Relaxed structures: In2GaAl2P5

Biaxial strain was applied to In2GaAl2P5 in the (10-10) plane. Positive strain is tensile. Indices refer to the conventional cell of the ordered crystal (R3m). The atoms and the rest of the lattice relaxed, so that the only stress is the imposed one.

In2GaAl2P5 (R3m), -1% biaxial strain in the (10-10) plane, relaxed in PBEsol:
{"group": "Cm", "cell": {"a": 6.938, "b": 3.937, "c": 16.29, "beta": 98.5}, "sites": [["Al", "2a", 0.0989, 0.5, 0.7959], ["Al", "2a", 0.2023, 0, 0.6052], ["Ga", "2a", 0.4005, 0, 0.2004], ["In", "2a", 0.3017, 0.5, 0.4014], ["In", "2a", 0.5, 0.5, 0.9971], ["P", "2a", 0.0492, 0.5, 0.6496], ["P", "2a", 0.1528, 0, 0.4601], ["P", "2a", 0.2477, 0.5, 0.2447], ["P", "2a", 0.351, 0, 0.0555], ["P", "2a", 0.4458, 0.5, 0.8402]]}

In2GaAl2P5 (R3m), -0.5% biaxial strain in the (10-10) plane, relaxed in PBEsol:
{"group": "Cm", "cell": {"a": 6.913, "b": 3.956, "c": 16.362, "beta": 98.26}, "sites": [["Al", "2a", 0.0987, 0.5, 0.7958], ["Al", "2a", 0.2019, 0, 0.605], ["Ga", "2a", 0.4002, 0, 0.2002], ["In", "2a", 0.301, 0.5, 0.4012], ["In", "2a", 0.4995, 0.5, 0.997], ["P", "2a", 0.0496, 0.5, 0.6497], ["P", "2a", 0.1531, 0, 0.4602], ["P", "2a", 0.248, 0.5, 0.2449], ["P", "2a", 0.3515, 0, 0.0557], ["P", "2a", 0.4463, 0.5, 0.8404]]}

In2GaAl2P5 (R3m), +0.5% biaxial strain in the (10-10) plane, relaxed in PBEsol:
{"group": "Cm", "cell": {"a": 6.863, "b": 3.996, "c": 16.508, "beta": 97.8}, "sites": [["Al", "2a", 0.0984, 0.5, 0.7955], ["Al", "2a", 0.2013, 0, 0.6046], ["Ga", "2a", 0.3998, 0, 0.1999], ["In", "2a", 0.2997, 0.5, 0.401], ["In", "2a", 0.4985, 0.5, 0.9968], ["P", "2a", 0.0503, 0.5, 0.65], ["P", "2a", 0.1537, 0, 0.4603], ["P", "2a", 0.2487, 0.5, 0.2452], ["P", "2a", 0.3523, 0, 0.0559], ["P", "2a", 0.4474, 0.5, 0.8408]]}

In2GaAl2P5 (R3m), +1% biaxial strain in the (10-10) plane, relaxed in PBEsol:
{"group": "Cm", "cell": {"a": 6.839, "b": 4.016, "c": 16.581, "beta": 97.58}, "sites": [["Al", "2a", 0.0982, 0.5, 0.7954], ["Al", "2a", 0.2009, 0, 0.6044], ["Ga", "2a", 0.3996, 0, 0.1997], ["In", "2a", 0.2991, 0.5, 0.4009], ["In", "2a", 0.498, 0.5, 0.9968], ["P", "2a", 0.0507, 0.5, 0.6502], ["P", "2a", 0.1539, 0, 0.4604], ["P", "2a", 0.249, 0.5, 0.2453], ["P", "2a", 0.3527, 0, 0.056], ["P", "2a", 0.4478, 0.5, 0.8409]]}

In2GaAl2P5 (R3m), +1% biaxial strain in the (10-10) plane, other dimensions held, relaxed in PBEsol:
{"group": "Cm", "cell": {"a": 6.887, "b": 4.016, "c": 16.596, "beta": 97.95}, "sites": [["Al", "2a", 0.2989, 0.5, 0.3956], ["Al", "2a", 0.4016, 0, 0.2045], ["Ga", "2a", 0.1003, 0.5, 0.8002], ["In", "2a", 0.0019, 0, 0.0031], ["In", "2a", 0.2006, 0, 0.5989], ["P", "2a", 0.0523, 0, 0.1592], ["P", "2a", 0.1476, 0.5, 0.9442], ["P", "2a", 0.2511, 0, 0.7547], ["P", "2a", 0.3462, 0.5, 0.5397], ["P", "2a", 0.4495, 0, 0.3499]]}
